Relaxed structures: Cu2CdSiS2Te2

In Cu2CdSiS2Te2, one Te atom in 8 was replaced by As or Bi. All runs used one cell of 32 atoms, in which the atoms and the lattice relaxed.

Cu2CdSiS2Te2 (C2), relaxed in PBEsol:
{"group": "C2", "cell": {"a": 12.171, "b": 5.748, "c": 5.75, "beta": 115.95}, "sites": [["Cd", "2a", 0, 0.4801, 0], ["Cu", "4c", 0.2497, 0.9955, 0.3032], ["S", "4c", 0.1276, 0.2368, 0.401], ["Si", "2b", 0, 0.0425, 0.5], ["Te", "4c", 0.1408, 0.7848, 0.8646]]}

As substituting for Te in Cu2CdSiS2Te2 (C2), 1 in 8, relaxed in r2SCAN:
32
Lattice="2.5366 5.7483 -5.1844 -2.5272 5.756 5.1975 12.2806 0.0099 -0.0553" pbc="T T T"
Cu 4.846 5.742 -3.631
S 9.199 4.23 -3.122
S 3.052 7.095 -3.1
Si 13.537 5.984 -2.652
Si 7.39 3.133 -2.616
S 5.627 4.258 -2.068
S 11.745 7.097 -2.138
Cu 3.875 2.866 -1.551
Cu 9.838 5.868 -1.594
Cu 3.856 8.599 -1.552
As 8.257 7.436 -0.753
Te 8.193 1.644 -0.744
Te 2.056 4.502 -0.705
Te 2.051 10.249 -0.699
Cd 12.252 2.772 -0.061
Cd 6.349 5.818 -0.057
Cd 12.265 8.494 -0.044
Cd 6.138 11.375 -0.031
Te 4.113 1.639 0.732
Te 10.204 4.549 0.651
Te 4.099 7.368 0.721
Te 10.203 10.258 0.651
Cu 8.375 8.55 1.362
Cu 8.421 2.884 1.538
Cu 2.319 5.711 1.59
S 6.648 4.243 2.044
S 0.542 7.096 2.116
Si 11.011 6.001 2.548
Si 4.949 3.029 2.694
S 9.221 7.134 3.024
S 3.116 4.18 3.103
Cu 7.457 5.753 3.559

As substituting for Te in Cu2CdSiS2Te2 (C2), 1 in 8, relaxed in PBEsol:
32
Lattice="2.5196 5.681 -5.1452 -2.5093 5.69 5.1603 12.1907 0.0107 -0.0576" pbc="T T T"
Cu 4.803 5.668 -3.597
S 9.156 4.193 -3.106
S 3.057 7.025 -3.088
Si 7.336 3.103 -2.6
Si 13.439 5.922 -2.639
S 11.633 7.024 -2.11
S 5.561 4.22 -2.043
Cu 9.78 5.785 -1.594
Cu 3.838 8.493 -1.554
Cu 3.852 2.824 -1.548
Te 8.152 1.614 -0.732
Te 2.06 4.444 -0.691
As 8.223 7.345 -0.724
Te 2.059 10.12 -0.681
Cd 12.162 2.753 -0.062
Cd 6.302 5.756 -0.062
Cd 12.176 8.41 -0.045
Cd 6.094 11.251 -0.03
Te 10.107 4.489 0.633
Te 10.102 10.127 0.638
Te 4.066 1.615 0.716
Te 4.058 7.274 0.7
Cu 8.302 8.444 1.386
Cu 8.354 2.839 1.531
Cu 2.294 5.643 1.581
S 6.618 4.204 2.013
S 0.563 7.026 2.09
Si 10.931 5.937 2.527
Si 4.913 2.994 2.678
S 9.128 7.061 3.014
S 3.073 4.145 3.082
Cu 7.41 5.672 3.525

Bi substituting for Te in Cu2CdSiS2Te2 (C2), 1 in 8, relaxed in r2SCAN:
32
Lattice="2.5407 5.8185 -5.2497 -2.5332 5.7797 5.2106 12.331 0.0082 -0.0433" pbc="T T T"
Cu 4.877 5.795 -3.703
S 9.173 4.3 -3.207
S 3.102 7.171 -3.136
Si 7.381 3.156 -2.65
Si 1.301 6.056 -2.659
S 11.811 7.158 -2.203
S 5.605 4.281 -2.138
Cu 10.135 5.669 -1.675
Cu 3.853 2.886 -1.595
Cu 3.872 8.714 -1.6
Te 8.217 1.679 -0.771
Te 2.061 4.568 -0.759
Te 2.036 10.343 -0.766
Bi 8.404 7.444 -0.665
Cd 6.247 5.758 -0.054
Cd 12.307 8.562 -0.088
Cd 6.137 11.507 -0.132
Cd 0.047 2.776 0.025
Te 10.255 10.343 0.633
Te 4.099 1.667 0.692
Te 10.272 4.522 0.681
Te 4.084 7.457 0.67
Cu 8.433 2.887 1.541
Cu 2.298 5.795 1.532
Cu 8.476 8.78 1.681
S 6.662 4.276 2.027
S 0.506 7.156 2.073
Si 4.914 3.113 2.629
Si 11.057 6.036 2.558
S 3.082 4.262 3.048
S 9.257 7.144 3.103
Cu 7.455 5.759 3.582

Bi substituting for Te in Cu2CdSiS2Te2 (C2), 1 in 8, relaxed in PBEsol:
32
Lattice="2.5237 5.7483 -5.206 -2.5111 5.7128 5.1729 12.2372 0.0135 -0.0424" pbc="T T T"
Cu 4.836 5.721 -3.667
S 9.117 4.265 -3.2
S 3.115 7.103 -3.115
Si 7.323 3.127 -2.628
Si 1.296 5.997 -2.642
S 11.691 7.084 -2.171
S 5.537 4.246 -2.107
Cu 10.082 5.57 -1.67
Cu 3.826 2.846 -1.597
Cu 3.856 8.607 -1.59
Te 8.178 1.657 -0.753
Te 2.064 4.509 -0.746
Te 2.039 10.209 -0.743
Bi 8.39 7.358 -0.63
Cd 6.208 5.708 -0.062
Cd 12.208 8.473 -0.086
Cd 0.047 2.758 0.029
Te 10.155 10.219 0.624
Te 4.052 1.645 0.672
Te 10.168 4.462 0.671
Te 4.04 7.357 0.659
Cu 8.358 2.843 1.544
Cu 2.27 5.715 1.527
Cu 8.412 8.683 1.713
S 6.632 4.24 1.999
S 0.529 7.083 2.047
Si 10.975 5.978 2.542
Si 4.884 3.07 2.613
S 3.045 4.221 3.034
S 9.162 7.072 3.107
Cu 7.406 5.683 3.547
Cd 3.575 5.638 5.072
